Relaxed structures: Na3InP2O8

One point defect at a time was put into Na3InP2O8: O vacancy (site 1 of 3); Na vacancy (6-fold site); He interstitial. The perfect cell has 42 atoms. Its lattice was held, and the atoms relaxed.

Na3InP2O8 (C2/m), relaxed in PBEsol:
{"group": "C2/m", "cell": {"a": 8.669, "b": 5.469, "c": 7.047, "beta": 90.2}, "sites": [["In", "2c", 0, 0, 0.5], ["Na", "2a", 0, 0, 0], ["Na", "4i", 0.1886, 0.5, 0.2145], ["O", "4i", 0.2448, 0, 0.4583], ["O", "4i", 0.2489, 0, 0.0991], ["O", "8j", 0.0454, 0.2692, 0.7211], ["P", "4i", 0.1538, 0.5, 0.7217]]}

A neutral O vacancy (site 1 of 3) in Na3InP2O8 (C2/m), 42-atom cell, relaxed in r2SCAN:
41
Lattice="-8.6354 0 -0.002 4.2985 -2.7323 7.0239 -0.0192 5.4647 7.0229" pbc="T T T"
O -6.548 -0.004 0.673
Na -2.775 0.008 1.567
O -0.38 1.499 1.936
P -5.853 -0.002 2.031
O -4.858 1.243 2.031
In 0.209 -0.003 3.41
O -2.023 -0.001 3.811
O -6.446 2.687 3.797
O -3.894 -1.25 5.037
P -2.945 0.003 5.037
O -3.897 1.253 5.029
O 0.411 -1.437 5.055
O 0.424 1.433 5.052
P -7.313 2.713 5.066
Na -1.634 2.638 5.51
Na -5.896 0.026 5.609
O -2.15 0.015 6.32
O -6.465 2.716 6.313
Na -0.026 -0.036 7.006
Na -4.336 2.813 7.022
Na -0.056 5.433 7.006
O 2.099 -0.004 7.748
O -2.197 2.735 7.714
Na -2.696 0.05 8.5
Na 1.633 2.68 8.517
P 2.972 0.005 8.98
O -4.748 1.274 8.963
O -0.422 1.461 8.958
P -1.342 2.727 8.959
O -0.394 3.966 8.952
O -4.882 4.213 9.056
O 2.102 0.015 10.248
O -2.22 2.721 10.222
In -0.026 0.006 10.525
In -4.338 2.727 10.531
O 2.185 2.779 10.865
O -3.962 1.223 12.075
O 0.339 1.506 12.07
P 1.288 2.747 12.114
Na -1.672 2.806 12.531
O 2.093 2.729 13.39

A neutral O vacancy (site 1 of 3) in Na3InP2O8 (C2/m), 42-atom cell, relaxed in PBEsol:
41
Lattice="-8.669 0 0.0024 4.3118 -2.7346 7.0462 -0.0228 5.4693 7.0474" pbc="T T T"
O -6.582 0 0.682
Na -2.794 0.008 1.576
O -0.385 1.496 1.943
P -5.885 -0.001 2.049
O -4.88 1.246 2.043
In 0.212 -0.004 3.423
O -2.028 -0.001 3.816
O -6.469 2.682 3.802
P -2.953 0.004 5.048
O -3.914 1.258 5.047
O 0.41 -1.434 5.075
O -3.91 -1.255 5.054
O 0.426 1.43 5.072
P -7.337 2.716 5.081
Na -1.634 2.643 5.532
Na -5.911 0.024 5.637
O -2.158 0.014 6.341
O -6.487 2.725 6.336
Na -0.03 -0.035 7.03
Na -4.355 2.815 7.047
Na -0.062 5.434 7.032
O -2.213 2.735 7.744
O 2.1 -0.002 7.774
Na -2.722 0.048 8.525
Na 1.626 2.682 8.543
P 2.974 0.006 9.016
O -4.772 1.281 8.999
O -0.429 1.456 8.991
P -1.356 2.728 8.997
O -0.4 3.973 8.985
O -4.912 4.211 9.089
O 2.101 0.017 10.292
O -2.237 2.722 10.268
In -0.031 0.005 10.562
In -4.36 2.73 10.569
O 2.192 2.789 10.894
O -3.982 1.228 12.115
O 0.336 1.503 12.11
P 1.292 2.749 12.151
Na -1.678 2.805 12.58
O 2.097 2.728 13.436

A neutral Na vacancy (6-fold site) in Na3InP2O8 (C2/m), 42-atom cell, spin-polarized, relaxed in r2SCAN:
{"group": "P-1", "cell": {"a": 8.635, "b": 8.676, "c": 8.899, "alpha": 116.39, "beta": 90.11, "gamma": 119.71}, "sites": [["In", "1f", 0.5, 0, 0.5], ["In", "2i", 0.1613, 0.3307, 0.8329], ["Na", "2i", 0.0416, 0.4498, 0.2468], ["Na", "2i", 0.2742, 0.1805, 0.3857], ["Na", "2i", 0.335, 0.6691, 0.6691], ["Na", "2i", 0.3524, 0.1345, 0.9317], ["O", "2i", 0.0473, 0.0076, 0.7149], ["O", "2i", 0.0979, 0.6876, 0.1525], ["O", "2i", 0.1051, 0.3092, 0.5836], ["O", "2i", 0.1243, 0.7432, 0.6367], ["O", "2i", 0.2204, 0.9313, 0.0397], ["O", "2i", 0.2357, 0.3791, 0.0878], ["O", "2i", 0.2378, 0.9679, 0.503], ["O", "2i", 0.2886, 0.6579, 0.9377], ["O", "2i", 0.3852, 0.6747, 0.398], ["O", "2i", 0.4194, 0.3521, 0.8139], ["O", "2i", 0.4451, 0.9611, 0.2452], ["O", "2i", 0.4508, 0.4001, 0.2965], ["P", "2i", 0.0797, 0.8526, 0.5685], ["P", "2i", 0.2603, 0.81, 0.0939], ["P", "2i", 0.4166, 0.5252, 0.2413]]}

A neutral Na vacancy (6-fold site) in Na3InP2O8 (C2/m), 42-atom cell, spin-polarized, relaxed in PBEsol:
{"group": "P-1", "cell": {"a": 8.669, "b": 8.702, "c": 8.921, "alpha": 116.47, "beta": 90.16, "gamma": 119.69}, "sites": [["In", "1f", 0.5, 0, 0.5], ["In", "2i", 0.1616, 0.3311, 0.8329], ["Na", "2i", 0.0417, 0.447, 0.2454], ["Na", "2i", 0.2725, 0.1797, 0.3831], ["Na", "2i", 0.3348, 0.6688, 0.6687], ["Na", "2i", 0.353, 0.1343, 0.9328], ["O", "2i", 0.0482, 0.0085, 0.7157], ["O", "2i", 0.0969, 0.6865, 0.1532], ["O", "2i", 0.1052, 0.3089, 0.5841], ["O", "2i", 0.1246, 0.7432, 0.6361], ["O", "2i", 0.2193, 0.9307, 0.04], ["O", "2i", 0.2357, 0.3786, 0.0871], ["O", "2i", 0.2387, 0.9692, 0.5023], ["O", "2i", 0.288, 0.657, 0.9372], ["O", "2i", 0.3856, 0.6754, 0.3985], ["O", "2i", 0.4185, 0.3506, 0.8144], ["O", "2i", 0.4453, 0.9611, 0.2457], ["O", "2i", 0.4519, 0.4006, 0.2961], ["P", "2i", 0.0808, 0.8536, 0.568], ["P", "2i", 0.2593, 0.8093, 0.0943], ["P", "2i", 0.4177, 0.5262, 0.2412]]}

A neutral He interstitial in Na3InP2O8 (C2/m), 42-atom cell, relaxed in r2SCAN:
43
Lattice="-8.6354 0 -0.002 4.2985 -2.7323 7.0239 -0.0192 5.4647 7.0229" pbc="T T T"
O -6.553 -0.011 0.789
Na -2.66 -0.001 1.487
P -5.674 0 2.016
O -4.747 1.262 1.987
O -0.4 1.466 1.954
O -6.52 0.007 3.295
In -0.012 0.005 3.515
In -4.327 2.731 3.51
O -2.129 0.001 3.809
O -6.452 2.738 3.808
O 0.391 -1.49 5.025
O -3.93 -1.264 5.067
P -3.002 -0.006 5.074
O -3.931 1.251 5.078
O 0.372 1.486 5.078
P -7.326 2.737 5.071
Na -5.953 -0.034 5.543
Na -1.656 2.756 5.515
O -2.156 -0.022 6.325
O -6.477 2.749 6.319
Na -0.019 0.037 7.022
Na -4.337 2.693 7.022
He -4.337 5.463 7.022
Na -0.019 5.463 7.023
O 2.121 -0.018 7.725
O -2.2 2.753 7.72
Na -2.7 -0.027 8.529
Na 1.598 2.763 8.502
P 2.97 -0.007 8.974
O -4.728 1.243 8.967
O -0.425 1.478 8.967
P -1.354 2.736 8.971
O -0.426 3.994 8.978
O -4.747 4.22 9.02
O 2.096 -0.008 10.237
O -2.227 2.729 10.236
In -4.344 2.725 10.53
O 2.164 2.723 10.75
P 1.318 2.73 12.029
O -3.956 1.263 12.09
O 0.391 1.468 12.057
Na -1.696 2.731 12.558
O 2.197 2.741 13.256

A neutral He interstitial in Na3InP2O8 (C2/m), 42-atom cell, relaxed in PBEsol:
43
Lattice="-8.669 0 0.0024 4.3118 -2.7346 7.0462 -0.0228 5.4693 7.0474" pbc="T T T"
O -6.579 -0.011 0.791
Na -2.674 -0.001 1.502
P -5.7 0 2.028
O -4.766 1.268 1.996
O -0.405 1.462 1.962
O -6.551 0.007 3.315
In -0.012 0.004 3.527
In -4.346 2.733 3.525
O -2.132 0 3.818
O -6.473 2.741 3.817
O 0.389 -1.487 5.042
O -3.945 -1.271 5.085
P -3.011 -0.006 5.089
O -3.948 1.257 5.095
O 0.371 1.484 5.092
P -7.351 2.739 5.087
Na -1.656 2.759 5.536
Na -5.971 -0.034 5.566
O -6.503 2.749 6.346
O -2.166 -0.02 6.35
Na -0.023 0.041 7.047
Na -4.357 2.691 7.049
He -4.358 5.468 7.048
Na -0.023 5.468 7.047
O -2.214 2.753 7.745
O 2.123 -0.016 7.75
Na 1.591 2.766 8.53
Na -2.724 -0.027 8.56
P 2.971 -0.007 9.009
O -4.751 1.248 9.004
O -0.432 1.476 9.001
P -1.369 2.738 9.007
O -0.435 4.003 9.011
O -4.769 4.219 9.053
O 2.093 -0.008 10.279
O -2.248 2.732 10.278
In -4.368 2.728 10.569
O 2.171 2.725 10.781
O -3.975 1.27 12.133
O 0.386 1.464 12.1
P 1.32 2.732 12.068
Na -1.706 2.733 12.594
O 2.199 2.744 13.305
